Relaxed structures: BaPbHf2O6

In BaPbHf2O6, every Hf atom was replaced by Ti or Zr. Each began in the structure of BaPbHf2O6, and the atoms and the lattice relaxed within its symmetry.

BaPbTi2O6 (P4/mmm), held on the lattice of BaPbHf2O6, relaxed in PBEsol (VASP):
{"group": "P4/mmm", "cell": {"a": 4.132, "c": 8.259}, "sites": [["Ba", "1c", 0.5, 0.5, 0], ["O", "1a", 0, 0, 0], ["O", "1b", 0, 0, 0.5], ["O", "4i", 0, 0.5, 0.2554], ["Pb", "1d", 0.5, 0.5, 0.5], ["Ti", "2g", 0, 0, 0.2558]]}
